Relaxed structures: MgBeSi2As4

In MgBeSi2As4, a fraction x of the As atoms was replaced by P. Every composition used one cell of 8 atoms with 4 of these sites, and the atoms and the lattice relaxed.

MgBeSi2As4 (I-4), relaxed in SCAN (VASP):
{"group": "I-4", "cell": {"a": 5.565, "c": 10.873}, "sites": [["As", "8g", 0.2298, 0.2413, 0.6336], ["Be", "2d", 0, 0.5, 0.75], ["Mg", "2a", 0, 0, 0], ["Si", "2b", 0, 0, 0.5], ["Si", "2c", 0, 0.5, 0.25]]}

MgBeSi2As4 (I-4), relaxed in r2SCAN-L (VASP):
{"group": "I-4", "cell": {"a": 5.574, "c": 10.899}, "sites": [["As", "8g", 0.2302, 0.2422, 0.6333], ["Be", "2d", 0, 0.5, 0.75], ["Mg", "2a", 0, 0, 0], ["Si", "2b", 0, 0, 0.5], ["Si", "2c", 0, 0.5, 0.25]]}

MgBeSi2As4 (I-4), relaxed in HSE03 (VASP):
{"group": "I-4", "cell": {"a": 5.571, "c": 10.883}, "sites": [["As", "8g", 0.2293, 0.2411, 0.6338], ["Be", "2d", 0, 0.5, 0.75], ["Mg", "2a", 0, 0, 0], ["Si", "2b", 0, 0, 0.5], ["Si", "2c", 0, 0.5, 0.25]]}

MgBeSi2As3P (P1), relaxed in PBEsol (GPAW):
8
Lattice="-2.7594 2.739 5.3627 2.7903 -2.777 5.398 2.7418 2.7595 -5.3822" pbc="T T T"
As 1.423 4.004 -1.438
As 1.513 1.383 1.449
Be 2.738 -0.067 2.74
Si 0.035 2.767 2.697
P 1.318 -1.265 3.933
Mg 2.745 -2.717 5.343
Si 0.052 -0.049 5.363
As 1.3 1.312 6.827

MgBeSi2As3P (P1), relaxed in HSE03 (VASP):
8
Lattice="-2.7586 2.74 5.3616 2.7872 -2.7773 5.3953 2.7434 2.7621 -5.3807" pbc="T T T"
As 1.433 4.011 -1.436
As 1.507 1.398 1.443
Be 2.736 -0.062 2.734
Si 0.035 2.772 2.698
P 1.313 -1.271 3.938
Mg 2.745 -2.725 5.348
Si 0.05 -0.049 5.358
As 1.299 1.304 6.82

MgBeSi2As3P (P1), relaxed in HSE06 (VASP):
8
Lattice="-2.756 2.7376 5.3563 2.7843 -2.7745 5.3897 2.741 2.7595 -5.3752" pbc="T T T"
As 1.433 4.008 -1.435
As 1.505 1.398 1.442
Be 2.733 -0.061 2.73
Si 0.035 2.769 2.695
P 1.311 -1.27 3.934
Mg 2.742 -2.722 5.342
Si 0.05 -0.049 5.353
As 1.297 1.302 6.813

MgBeSi2As2P2 (C2), relaxed in PBEsol (GPAW):
{"group": "C2", "cell": {"a": 7.669, "b": 10.646, "c": 5.425, "beta": 134.27}, "sites": [["As", "4c", 0.2302, 0.3648, 0.9824], ["Be", "2b", 0, 0.2422, 0.5], ["Mg", "2a", 0, 0.0104, 0], ["P", "4c", 0.2327, 0.6338, 0.4589], ["Si", "2a", 0, 0.5032, 0], ["Si", "2b", 0, 0.7469, 0.5]]}

MgBeSi2As2P2 (C2), relaxed in SCAN (VASP):
{"group": "C2", "cell": {"a": 7.673, "b": 10.633, "c": 5.427, "beta": 134.38}, "sites": [["As", "4c", 0.2309, 0.3656, 0.9854], ["Be", "2b", 0, 0.2429, 0.5], ["Mg", "2a", 0, 0.0092, 0], ["P", "4c", 0.2318, 0.6333, 0.4597], ["Si", "2a", 0, 0.5036, 0], ["Si", "2b", 0, 0.7467, 0.5]]}

MgBeSi2As2P2 (C2), relaxed in r2SCAN-L (VASP):
{"group": "C2", "cell": {"a": 7.678, "b": 10.651, "c": 5.43, "beta": 134.39}, "sites": [["As", "4c", 0.231, 0.3658, 0.985], ["Be", "2b", 0, 0.2428, 0.5], ["Mg", "2a", 0, 0.0088, 0], ["P", "4c", 0.2328, 0.6331, 0.4613], ["Si", "2a", 0, 0.504, 0], ["Si", "2b", 0, 0.7466, 0.5]]}

MgBeSi2As2P2 (C2), relaxed in HSE03 (VASP):
{"group": "C2", "cell": {"a": 7.679, "b": 10.642, "c": 5.432, "beta": 134.38}, "sites": [["As", "4c", 0.2304, 0.3653, 0.9854], ["Be", "2b", 0, 0.2431, 0.5], ["Mg", "2a", 0, 0.009, 0], ["P", "4c", 0.232, 0.6335, 0.4595], ["Si", "2a", 0, 0.5037, 0], ["Si", "2b", 0, 0.7466, 0.5]]}

MgBeSi2As2P2 (C2), relaxed in HSE06 (VASP):
{"group": "C2", "cell": {"a": 7.673, "b": 10.632, "c": 5.428, "beta": 134.38}, "sites": [["As", "4c", 0.2304, 0.3653, 0.9856], ["Be", "2b", 0, 0.2432, 0.5], ["Mg", "2a", 0, 0.0089, 0], ["P", "4c", 0.232, 0.6335, 0.4595], ["Si", "2a", 0, 0.5037, 0], ["Si", "2b", 0, 0.7466, 0.5]]}

MgBeSi2AsP3 (P1), relaxed in PBEsol (GPAW):
8
Lattice="-2.7013 2.7193 5.2574 2.7404 -2.6891 5.2621 2.6835 2.6713 -5.242" pbc="T T T"
P 1.41 3.892 -1.398
Mg 0.059 0.048 -0.056
Si 2.675 2.653 0.001
P 1.476 1.401 1.443
Be 2.675 0.03 2.681
Si 0.026 2.667 2.654
P 1.283 -1.234 3.85
As 1.267 1.334 6.675

MgBeSi2AsP3 (P1), relaxed in HSE03 (VASP):
8
Lattice="-2.6998 2.7187 5.2557 2.7384 -2.6909 5.2613 2.6846 2.6755 -5.2415" pbc="T T T"
P 1.42 3.905 -1.394
Mg 0.052 0.044 -0.048
Si 2.675 2.656 -0.002
P 1.473 1.411 1.435
Be 2.678 0.032 2.675
Si 0.03 2.669 2.654
P 1.278 -1.237 3.852
As 1.268 1.32 6.671

MgBeSi2AsP3 (P1), relaxed in HSE06 (VASP):
8
Lattice="-2.6977 2.7165 5.2515 2.7359 -2.6889 5.257 2.6827 2.6738 -5.2374" pbc="T T T"
P 1.42 3.902 -1.393
Mg 0.051 0.043 -0.048
Si 2.673 2.654 -0.002
P 1.471 1.411 1.434
Be 2.677 0.032 2.672
Si 0.03 2.668 2.652
P 1.276 -1.236 3.849
As 1.267 1.318 6.665

MgBeSi2P4 (I-4), relaxed in PBEsol (GPAW):
{"group": "I-4", "cell": {"a": 5.355, "c": 10.407}, "sites": [["Be", "2d", 0, 0.5, 0.75], ["Mg", "2a", 0, 0, 0], ["P", "8g", 0.2275, 0.237, 0.6349], ["Si", "2b", 0, 0, 0.5], ["Si", "2c", 0, 0.5, 0.25]]}

MgBeSi2P4 (I-4), relaxed in SCAN (VASP):
{"group": "I-4", "cell": {"a": 5.354, "c": 10.393}, "sites": [["Be", "2d", 0, 0.5, 0.75], ["Mg", "2a", 0, 0, 0], ["P", "8g", 0.2289, 0.2352, 0.6341], ["Si", "2b", 0, 0, 0.5], ["Si", "2c", 0, 0.5, 0.25]]}

MgBeSi2P4 (I-4), relaxed in r2SCAN-L (VASP):
{"group": "I-4", "cell": {"a": 5.349, "c": 10.399}, "sites": [["Be", "2d", 0, 0.5, 0.75], ["Mg", "2a", 0, 0, 0], ["P", "8g", 0.2291, 0.2361, 0.634], ["Si", "2b", 0, 0, 0.5], ["Si", "2c", 0, 0.5, 0.25]]}

MgBeSi2P4 (I-4), relaxed in HSE03 (VASP):
{"group": "I-4", "cell": {"a": 5.356, "c": 10.404}, "sites": [["Be", "2d", 0, 0.5, 0.75], ["Mg", "2a", 0, 0, 0], ["P", "8g", 0.2283, 0.2355, 0.6345], ["Si", "2b", 0, 0, 0.5], ["Si", "2c", 0, 0.5, 0.25]]}

MgBeSi2P4 (I-4), relaxed in HSE06 (VASP):
{"group": "I-4", "cell": {"a": 5.352, "c": 10.397}, "sites": [["Be", "2d", 0, 0.5, 0.75], ["Mg", "2a", 0, 0, 0], ["P", "8g", 0.2283, 0.2354, 0.6344], ["Si", "2b", 0, 0, 0.5], ["Si", "2c", 0, 0.5, 0.25]]}
